AlGaGeO5 (Cmc21)

AlGaGeO5 was derived from Ga2GeO5 (Cmcm) by replacing 50% of the Ga by Al in an ordered pattern.

r2SCAN: meta-GGA DFT (VASP), gave the structure
HSE06: hybrid DFT (VASP), at the r2SCAN geometry
PBEsol: plane-wave DFT (VASP), relaxed for itself

Computing times, on virtual CPUs of a shared Intel Xeon server
Method | k-points | One run
r2SCAN (VASP) | 7×7×3 | 5.5 min on 2 CPUs
PBEsol (VASP) | 7×7×3 | 6.1 min on 1 CPU
LAK (VASP) | 7×7×3 | 6.5 min on 2 CPUs
TM (VASP) | 7×7×3 | 6 min on 2 CPUs
HSE06 (VASP) | 4×4×2 | 19 min on 16 CPUs
HSE06+BSE (VASP) | 7×7×3 | 34 min on 16 CPUs
One run is the wall time to compute the 16-atom cell from scratch, at fixed geometry with those k-points, plus any analysis of its bands, orbitals and charges, which differs between methods. The time of a method with +BSE in its name includes its semilocal bands and screening, but not the run whose gap it borrows.

The crystal is orthorhombic (Cmc21). Its primitive cell in extended XYZ format, in Å:
16
Lattice="1.8083 -4.7902 0 1.8083 4.7902 0 0 0 9.5271" pbc="T T T"
O 1.808 -2.371 2.304
O 1.808 2.371 7.068
O 1.808 -4.374 5.909
O 1.808 4.215 3.712
O 1.808 4.374 1.145
O 1.808 -4.215 8.475
O 1.808 -1.818 5.552
O 1.808 1.806 3.963
O 1.808 1.818 0.788
O 1.808 -1.806 8.727
Al 1.808 -3.443 0.626
Al 1.808 3.443 5.389
Ga 1.808 3.549 8.922
Ga 1.808 -3.549 4.158
Ge 1.808 3.033 2.358
Ge 1.808 -3.033 7.122

Al has 6 O at 1.84 to 2.17 Å; Ga has 6 O at 1.87 to 2.22 Å; Ge has 6 O at 1.80 to 2.02 Å.

At 0 K, the machine-learned potential MACE-MPA-0+D3(BJ) finds no imaginary vibration in a supercell of 64 atoms. Its r2SCAN energy of mixing from Ga2GeO5 and Al2GeO5 in the Cmcm structure is +6 meV/atom.

Property | Method and value
Band gap (eV) | r2SCAN gives 4.19, HSE06 gives 5.34, PBEsol gives 3.40
Formation energy (eV/atom) | r2SCAN gives −2.357, PBEsol gives −2.223
Volume per atom (Å³) | r2SCAN gives 10.32, PBEsol gives 10.39
Harmonic-mean electron mass (m_e) | r2SCAN gives 0.344, PBEsol gives 0.324

In r2SCAN the gap is nearly direct; the valence edge is mainly O p; the conduction edge is mainly O s, Ge s and Ga s. Excitons were added by the Bethe-Salpeter equation (HSE06+BSE, in VASP), on PBEsol bands moved rigidly to the gap of HSE06. The equation's k-mesh and limited bands can put its refractive index 5% off, or 10% near the absorption edge. HSE06's gap is often 1 to 3 eV too narrow in a wide-gap crystal, and about 1 eV in a thin film, which puts the excitons too low by as much, and an index up to 15% too high. In HSE06+BSE, the mean refractive index at 589 nm is 1.91.